Relaxed structures: Zr4AsSe5

Biaxial strain was applied to Zr4AsSe5 in the (001) plane. Positive strain is tensile. Indices refer to the conventional cell of the ordered crystal (C2/m). The atoms and the rest of the lattice relaxed, so that the only stress is the imposed one.

Zr4AsSe5 (C2/m), relaxed in PBEsol:
{"group": "C2/m", "cell": {"a": 16.323, "b": 3.747, "c": 7.611, "beta": 101.81}, "sites": [["As", "2a", 0, 0, 0], ["Se", "2c", 0, 0, 0.5], ["Se", "4i", 0.1676, 0.5, 0.3297], ["Se", "4i", 0.1682, 0.5, 0.8137], ["Zr", "4i", 0.0021, 0.5, 0.242], ["Zr", "4i", 0.1663, 0, 0.0766]]}

Zr4AsSe5 (C2/m), relaxed in HSE06:
{"group": "C2/m", "cell": {"a": 16.501, "b": 3.787, "c": 7.677, "beta": 101.61}, "sites": [["As", "2a", 0, 0, 0], ["Se", "2c", 0, 0, 0.5], ["Se", "4i", 0.1656, 0.5, 0.3255], ["Se", "4i", 0.1693, 0.5, 0.8201], ["Zr", "4i", 0.0011, 0.5, 0.2396], ["Zr", "4i", 0.1642, 0, 0.0782]]}

Zr4AsSe5 (C2/m), relaxed in HSE12:
{"group": "C2/m", "cell": {"a": 16.503, "b": 3.781, "c": 7.67, "beta": 101.72}, "sites": [["As", "2a", 0, 0, 0], ["Se", "2c", 0, 0, 0.5], ["Se", "4i", 0.1657, 0.5, 0.3265], ["Se", "4i", 0.1694, 0.5, 0.8211], ["Zr", "4i", 0.0012, 0.5, 0.2394], ["Zr", "4i", 0.1637, 0, 0.0791]]}

Zr4AsSe5 (C2/m), -2.4% biaxial strain in the (001) plane, relaxed in r2SCAN:
{"group": "C2/m", "cell": {"a": 16.183, "b": 3.725, "c": 7.809, "beta": 101.5}, "sites": [["As", "2a", 0, 0, 0], ["Se", "2c", 0, 0, 0.5], ["Se", "4i", 0.1676, 0.5, 0.8187], ["Se", "4i", 0.1692, 0.5, 0.3273], ["Zr", "4i", 0.0031, 0.5, 0.2423], ["Zr", "4i", 0.1667, 0, 0.0781]]}

Zr4AsSe5 (C2/m), -2.4% biaxial strain in the (001) plane, relaxed in PBEsol:
{"group": "C2/m", "cell": {"a": 15.931, "b": 3.657, "c": 7.739, "beta": 101.38}, "sites": [["As", "2a", 0, 0, 0], ["Se", "2c", 0, 0, 0.5], ["Se", "4i", 0.1669, 0.5, 0.8116], ["Se", "4i", 0.1714, 0.5, 0.3309], ["Zr", "4i", 0.0043, 0.5, 0.2435], ["Zr", "4i", 0.1678, 0, 0.0751]]}

Zr4AsSe5 (C2/m), -2.4% biaxial strain in the (001) plane, relaxed in HSE06:
{"group": "C2/m", "cell": {"a": 16.107, "b": 3.695, "c": 7.793, "beta": 101.18}, "sites": [["As", "2a", 0, 0, 0], ["Se", "2c", 0, 0, 0.5], ["Se", "4i", 0.1682, 0.5, 0.8165], ["Se", "4i", 0.1686, 0.5, 0.3258], ["Zr", "4i", 0.0025, 0.5, 0.2411], ["Zr", "4i", 0.1662, 0, 0.0761]]}

Zr4AsSe5 (C2/m), -1.2% biaxial strain in the (001) plane, relaxed in r2SCAN:
{"group": "C2/m", "cell": {"a": 16.382, "b": 3.77, "c": 7.747, "beta": 101.72}, "sites": [["As", "2a", 0, 0, 0], ["Se", "2c", 0, 0, 0.5], ["Se", "4i", 0.1675, 0.5, 0.3269], ["Se", "4i", 0.1682, 0.5, 0.82], ["Zr", "4i", 0.0022, 0.5, 0.2414], ["Zr", "4i", 0.1658, 0, 0.079]]}

Zr4AsSe5 (C2/m), -1.2% biaxial strain in the (001) plane, relaxed in PBEsol:
{"group": "C2/m", "cell": {"a": 16.127, "b": 3.702, "c": 7.674, "beta": 101.6}, "sites": [["As", "2a", 0, 0, 0], ["Se", "2c", 0, 0, 0.5], ["Se", "4i", 0.1676, 0.5, 0.8125], ["Se", "4i", 0.1694, 0.5, 0.3302], ["Zr", "4i", 0.0031, 0.5, 0.2426], ["Zr", "4i", 0.167, 0, 0.0758]]}

Zr4AsSe5 (C2/m), -1.2% biaxial strain in the (001) plane, relaxed in HSE06:
{"group": "C2/m", "cell": {"a": 16.306, "b": 3.741, "c": 7.733, "beta": 101.38}, "sites": [["As", "2a", 0, 0, 0], ["Se", "2c", 0, 0, 0.5], ["Se", "4i", 0.167, 0.5, 0.3255], ["Se", "4i", 0.1688, 0.5, 0.8182], ["Zr", "4i", 0.0017, 0.5, 0.2402], ["Zr", "4i", 0.1652, 0, 0.0772]]}

Zr4AsSe5 (C2/m), +1.2% biaxial strain in the (001) plane, relaxed in r2SCAN:
{"group": "C2/m", "cell": {"a": 16.781, "b": 3.862, "c": 7.635, "beta": 102.17}, "sites": [["As", "2a", 0, 0, 0], ["Se", "2c", 0, 0, 0.5], ["Se", "4i", 0.1645, 0.5, 0.3265], ["Se", "4i", 0.1692, 0.5, 0.8235], ["Zr", "4i", 0.001, 0.5, 0.2402], ["Zr", "4i", 0.164, 0, 0.0807]]}

Zr4AsSe5 (C2/m), +1.2% biaxial strain in the (001) plane, relaxed in PBEsol:
{"group": "C2/m", "cell": {"a": 16.519, "b": 3.792, "c": 7.549, "beta": 102.02}, "sites": [["As", "2a", 0, 0, 0], ["Se", "2c", 0, 0, 0.5], ["Se", "4i", 0.1659, 0.5, 0.3294], ["Se", "4i", 0.1687, 0.5, 0.8151], ["Zr", "4i", 0.0013, 0.5, 0.2416], ["Zr", "4i", 0.1655, 0, 0.0775]]}

Zr4AsSe5 (C2/m), +1.2% biaxial strain in the (001) plane, relaxed in HSE06:
{"group": "C2/m", "cell": {"a": 16.702, "b": 3.832, "c": 7.623, "beta": 101.85}, "sites": [["As", "2a", 0, 0, 0], ["Se", "2c", 0, 0, 0.5], ["Se", "4i", 0.1642, 0.5, 0.3258], ["Se", "4i", 0.1698, 0.5, 0.8221], ["Zr", "4i", 0.0007, 0.5, 0.2392], ["Zr", "4i", 0.1632, 0, 0.0791]]}

Zr4AsSe5 (C2/m), +2.4% biaxial strain in the (001) plane, relaxed in r2SCAN:
{"group": "C2/m", "cell": {"a": 16.98, "b": 3.908, "c": 7.583, "beta": 102.4}, "sites": [["As", "2a", 0, 0, 0], ["Se", "2c", 0, 0, 0.5], ["Se", "4i", 0.1632, 0.5, 0.3267], ["Se", "4i", 0.1696, 0.5, 0.8255], ["Zr", "4i", 0.0007, 0.5, 0.2401], ["Zr", "4i", 0.163, 0, 0.0815]]}

Zr4AsSe5 (C2/m), +2.4% biaxial strain in the (001) plane, relaxed in PBEsol:
{"group": "C2/m", "cell": {"a": 16.715, "b": 3.837, "c": 7.489, "beta": 102.24}, "sites": [["As", "2a", 0, 0, 0], ["Se", "2c", 0, 0, 0.5], ["Se", "4i", 0.1643, 0.5, 0.3293], ["Se", "4i", 0.1693, 0.5, 0.8168], ["Zr", "4i", 0.0006, 0.5, 0.2414], ["Zr", "4i", 0.1645, 0, 0.0784]]}

Zr4AsSe5 (C2/m), +2.4% biaxial strain in the (001) plane, relaxed in HSE06:
{"group": "C2/m", "cell": {"a": 16.9, "b": 3.877, "c": 7.572, "beta": 102.1}, "sites": [["As", "2a", 0, 0, 0], ["Se", "2c", 0, 0, 0.5], ["Se", "4i", 0.1628, 0.5, 0.326], ["Se", "4i", 0.1701, 0.5, 0.8244], ["Zr", "4i", 0.0005, 0.5, 0.239], ["Zr", "4i", 0.1621, 0, 0.0799]]}

Zr4AsSe5 (C2/m), +2.4% biaxial strain in the (001) plane, relaxed in HSE12:
{"group": "C2/m", "cell": {"a": 16.905, "b": 3.873, "c": 7.565, "beta": 102.22}, "sites": [["As", "2a", 0, 0, 0], ["Se", "2c", 0, 0, 0.5], ["Se", "4i", 0.163, 0.5, 0.3272], ["Se", "4i", 0.1701, 0.5, 0.8258], ["Zr", "4i", 0.0006, 0.5, 0.2389], ["Zr", "4i", 0.1616, 0, 0.0809]]}

Zr4AsSe5 (C2/m), +2.4% biaxial strain in the (001) plane, other dimensions held, relaxed in r2SCAN:
{"group": "C2/m", "cell": {"a": 16.98, "b": 3.908, "c": 7.698, "beta": 102.21}, "sites": [["As", "2a", 0, 0, 0], ["Se", "2c", 0, 0, 0.5], ["Se", "4i", 0.1627, 0.5, 0.3223], ["Se", "4i", 0.1697, 0.5, 0.8275], ["Zr", "4i", 0.0005, 0.5, 0.239], ["Zr", "4i", 0.1628, 0, 0.0802]]}

Zr4AsSe5 (C2/m), +2.4% biaxial strain in the (001) plane, other dimensions held, relaxed in PBEsol:
{"group": "C2/m", "cell": {"a": 16.715, "b": 3.837, "c": 7.618, "beta": 102.09}, "sites": [["As", "2a", 0, 0, 0], ["Se", "2c", 0, 0, 0.5], ["Se", "4i", 0.1639, 0.5, 0.3244], ["Se", "4i", 0.1693, 0.5, 0.8195], ["Zr", "4i", 0.0005, 0.5, 0.2399], ["Zr", "4i", 0.1644, 0, 0.0772]]}

Zr4AsSe5 (C2/m), +2.4% biaxial strain in the (001) plane, other dimensions held, relaxed in HSE06:
{"group": "C2/m", "cell": {"a": 16.9, "b": 3.877, "c": 7.684, "beta": 101.88}, "sites": [["As", "2a", 0, 0, 0], ["Se", "2c", 0, 0, 0.5], ["Se", "4i", 0.1624, 0.5, 0.3218], ["Se", "4i", 0.1703, 0.5, 0.8265], ["Zr", "4i", 0.0003, 0.5, 0.2381], ["Zr", "4i", 0.1619, 0, 0.0787]]}
